Relaxed structures: MgCu3S4

Hydrostatic pressure was applied to MgCu3S4. The atoms and the lattice relaxed at each pressure.

MgCu3S4 (P4mm), unstable to distortion according to a learned potential, relaxed in PBE (VASP):
{"group": "P4mm", "cell": {"a": 6.377, "c": 3.753}, "sites": [["Cu", "1a", 0, 0, 0.9812], ["Cu", "2c", 0, 0.5, 0.1411], ["Mg", "1b", 0.5, 0.5, 0.6079], ["S", "4d", 0.2553, 0.2553, 0.0322]]}

MgCu3S4 (P4mm), at 4 GPa, relaxed in PBE (VASP):
{"group": "P4mm", "cell": {"a": 6.292, "c": 3.494}, "sites": [["Cu", "1a", 0, 0, 0.9765], ["Cu", "2c", 0, 0.5, 0.1692], ["Mg", "1b", 0.5, 0.5, 0.5642], ["S", "4d", 0.257, 0.257, 0.0303]]}

MgCu3S4 (P4mm), at 8 GPa, relaxed in PBE (VASP):
{"group": "P4mm", "cell": {"a": 6.23, "c": 3.328}, "sites": [["Cu", "1a", 0, 0, 0.9593], ["Cu", "2c", 0, 0.5, 0.1924], ["Mg", "1b", 0.5, 0.5, 0.5508], ["S", "4d", 0.2572, 0.2572, 0.0263]]}

MgCu3S4 (P4mm), at 12 GPa, relaxed in PBE (VASP):
{"group": "P4mm", "cell": {"a": 6.177, "c": 3.212}, "sites": [["Cu", "1a", 0, 0, 0.9431], ["Cu", "2c", 0, 0.5, 0.2117], ["Mg", "1b", 0.5, 0.5, 0.5424], ["S", "4d", 0.2571, 0.2571, 0.0227]]}

MgCu3S4 (P4mm), at 16 GPa, relaxed in PBE (VASP):
{"group": "P4mm", "cell": {"a": 6.127, "c": 3.125}, "sites": [["Cu", "1a", 0, 0, 0.9274], ["Cu", "2c", 0, 0.5, 0.229], ["Mg", "1b", 0.5, 0.5, 0.5358], ["S", "4d", 0.257, 0.257, 0.0197]]}
